Monoclinic K2LiCuPbO4 from first principles

K2LiCuPbO4 was modelled from K2Li2PbO4 (C2/m) by replacing 50% of the Li by Na in an ordered pattern, then replacing Na by Cu.

How was it computed?
The geometry is from r2SCAN (VASP, 520 eV cutoff) under symmetry constraints. Values from PBEsol (VASP) and the machine-learned potential MACE-MPA-0 follow a separate relaxation.

Computing times, on virtual CPUs of a shared AMD EPYC server
Method | k-points | One run
r2SCAN (VASP) | 10×10×6 | 4.9 min on 16 CPUs
PBEsol (VASP) | 10×10×6 | 3.9 min on 6 CPUs
MACE-MPA-0 | n/a | under 1 s on 1 CPU
One run is the wall time to compute the 9-atom cell from scratch, at fixed geometry with those k-points, plus any analysis of its bands, orbitals and charges, which differs between methods.

The density of states is a broadened average over interpolated bands, and can be 20% or more from the value at the Fermi level itself.

Where are the atoms?
The crystal is monoclinic, Cm (No. 8), with a = 12.751 Å, b = 3.424 Å, c = 6.404 Å, β = 110.9°. Its sites are Cu 2a (0.6915, 0, 0.982); Li 2a (0.3239, 0, 0.998); O 2a (0.8069, 0, 0.843), 2a (0.1867, 0, 0.156), 2a (0.5218, 0, 0.790), 2a (0.4742, 0, 0.222); K 2a (0.8633, 0, 0.451), 2a (0.1331, 0, 0.552); Pb 2a (0.9985, 0, 0.007).

What does the calculation predict?
Formation energy (eV/atom): r2SCAN gives −1.294, PBEsol gives −1.194, MACE-MPA-0 gives −1.246
Volume per atom (Å³): r2SCAN gives 14.51, PBEsol gives 14.43, MACE-MPA-0 gives 15.35
Bulk modulus (GPa): MACE-MPA-0 gives 48
Density of states at E_F (states/eV per atom): r2SCAN gives 0.29, PBEsol gives 0.36

It has no band gap in r2SCAN, and the states at the Fermi level are mainly Cu d and O p.

What is known of its stability?
At 0 K, MACE-MPA-0 finds it unstable, with imaginary vibration in a supercell of 18 atoms (down to 46i cm⁻¹).